Relaxed structures: Sc2Pt3Pd3

In Sc2Pt3Pd3, every Sc atom was replaced by Y, Zr or Lu. Each began in the structure of Sc2Pt3Pd3, and the atoms and the lattice relaxed within its symmetry.

Sc2Pt3Pd3 (Pmmm), relaxed in PBEsol (VASP):
{"group": "Pmmm", "cell": {"a": 3.931, "b": 3.951, "c": 7.921}, "sites": [["Pd", "1b", 0.5, 0, 0], ["Pd", "2t", 0.5, 0.5, 0.2491], ["Pt", "1d", 0.5, 0, 0.5], ["Pt", "1e", 0, 0.5, 0], ["Pt", "1g", 0, 0.5, 0.5], ["Sc", "2q", 0, 0, 0.2501]]}

Sc2Pt3Pd3 (Pmmm), relaxed in LAK (VASP):
{"group": "Pmmm", "cell": {"a": 4.04, "b": 4.051, "c": 8.121}, "sites": [["Pd", "1b", 0.5, 0, 0], ["Pd", "2t", 0.5, 0.5, 0.2491], ["Pt", "1d", 0.5, 0, 0.5], ["Pt", "1e", 0, 0.5, 0], ["Pt", "1g", 0, 0.5, 0.5], ["Sc", "2q", 0, 0, 0.2521]]}

Sc2Pt3Pd3 (Pmmm), relaxed in TM (VASP):
{"group": "Pmmm", "cell": {"a": 3.941, "b": 3.965, "c": 7.957}, "sites": [["Pd", "1b", 0.5, 0, 0], ["Pd", "2t", 0.5, 0.5, 0.2493], ["Pt", "1d", 0.5, 0, 0.5], ["Pt", "1e", 0, 0.5, 0], ["Pt", "1g", 0, 0.5, 0.5], ["Sc", "2q", 0, 0, 0.2503]]}

Y2Pt3Pd3 (Pmmm), relaxed in PBEsol (VASP):
{"group": "Pmmm", "cell": {"a": 4.016, "b": 4.059, "c": 8.203}, "sites": [["Pd", "1b", 0.5, 0, 0], ["Pd", "2t", 0.5, 0.5, 0.2494], ["Pt", "1d", 0.5, 0, 0.5], ["Pt", "1e", 0, 0.5, 0], ["Pt", "1g", 0, 0.5, 0.5], ["Y", "2q", 0, 0, 0.2497]]}

Y2Pt3Pd3 (Pmmm), relaxed in LAK (VASP):
{"group": "Pmmm", "cell": {"a": 4.168, "b": 4.171, "c": 8.425}, "sites": [["Pd", "1e", 0, 0.5, 0], ["Pd", "2t", 0.5, 0.5, 0.2493], ["Pt", "1b", 0.5, 0, 0], ["Pt", "1d", 0.5, 0, 0.5], ["Pt", "1g", 0, 0.5, 0.5], ["Y", "2q", 0, 0, 0.2513]]}

Zr2Pt3Pd3 (Pmmm), relaxed in PBEsol (VASP):
{"group": "Pmmm", "cell": {"a": 3.982, "b": 4.001, "c": 7.922}, "sites": [["Pd", "1e", 0, 0.5, 0], ["Pd", "2t", 0.5, 0.5, 0.2493], ["Pt", "1b", 0.5, 0, 0], ["Pt", "1d", 0.5, 0, 0.5], ["Pt", "1g", 0, 0.5, 0.5], ["Zr", "2q", 0, 0, 0.2502]]}

Zr2Pt3Pd3 (Pmmm), relaxed in LAK (VASP):
{"group": "Pmmm", "cell": {"a": 4.078, "b": 4.12, "c": 8.064}, "sites": [["Pd", "1e", 0, 0.5, 0], ["Pd", "2t", 0.5, 0.5, 0.2493], ["Pt", "1b", 0.5, 0, 0], ["Pt", "1d", 0.5, 0, 0.5], ["Pt", "1g", 0, 0.5, 0.5], ["Zr", "2q", 0, 0, 0.2523]]}

Lu2Pt3Pd3 (Pmmm), relaxed in PBEsol (VASP):
{"group": "Pmmm", "cell": {"a": 3.988, "b": 4.026, "c": 8.109}, "sites": [["Lu", "2q", 0, 0, 0.2497], ["Pd", "1b", 0.5, 0, 0], ["Pd", "2t", 0.5, 0.5, 0.2493], ["Pt", "1d", 0.5, 0, 0.5], ["Pt", "1e", 0, 0.5, 0], ["Pt", "1g", 0, 0.5, 0.5]]}

Lu2Pt3Pd3 (Pmmm), relaxed in LAK (VASP):
{"group": "Pmmm", "cell": {"a": 4.121, "b": 4.129, "c": 8.294}, "sites": [["Lu", "2q", 0, 0, 0.2505], ["Pd", "1b", 0.5, 0, 0], ["Pd", "2t", 0.5, 0.5, 0.2492], ["Pt", "1d", 0.5, 0, 0.5], ["Pt", "1e", 0, 0.5, 0], ["Pt", "1g", 0, 0.5, 0.5]]}

Lu2Pt3Pd3 (Pmmm), relaxed in TM (VASP):
{"group": "Pmmm", "cell": {"a": 3.977, "b": 4.045, "c": 8.147}, "sites": [["Lu", "2q", 0, 0, 0.2471], ["Pd", "1b", 0.5, 0, 0], ["Pd", "2t", 0.5, 0.5, 0.2498], ["Pt", "1d", 0.5, 0, 0.5], ["Pt", "1e", 0, 0.5, 0], ["Pt", "1g", 0, 0.5, 0.5]]}

Y2Pt3Pd3 (Pmmm), held on the lattice of Sc2Pt3Pd3, relaxed in r2SCAN (VASP):
{"group": "Pmmm", "cell": {"a": 3.963, "b": 3.986, "c": 7.997}, "sites": [["Pd", "1b", 0.5, 0, 0], ["Pd", "2t", 0.5, 0.5, 0.2488], ["Pt", "1d", 0.5, 0, 0.5], ["Pt", "1e", 0, 0.5, 0], ["Pt", "1g", 0, 0.5, 0.5], ["Y", "2q", 0, 0, 0.2491]]}

Y2Pt3Pd3 (Pmmm), held on the lattice of Sc2Pt3Pd3, relaxed in PBEsol (VASP):
{"group": "Pmmm", "cell": {"a": 3.931, "b": 3.951, "c": 7.921}, "sites": [["Pd", "1b", 0.5, 0, 0], ["Pd", "2t", 0.5, 0.5, 0.2489], ["Pt", "1d", 0.5, 0, 0.5], ["Pt", "1e", 0, 0.5, 0], ["Pt", "1g", 0, 0.5, 0.5], ["Y", "2q", 0, 0, 0.2488]]}

Y2Pt3Pd3 (Pmmm), held on the lattice of Sc2Pt3Pd3, relaxed in LAK (VASP):
{"group": "Pmmm", "cell": {"a": 4.04, "b": 4.051, "c": 8.121}, "sites": [["Pd", "1b", 0.5, 0, 0], ["Pd", "2t", 0.5, 0.5, 0.2489], ["Pt", "1d", 0.5, 0, 0.5], ["Pt", "1e", 0, 0.5, 0], ["Pt", "1g", 0, 0.5, 0.5], ["Y", "2q", 0, 0, 0.2501]]}
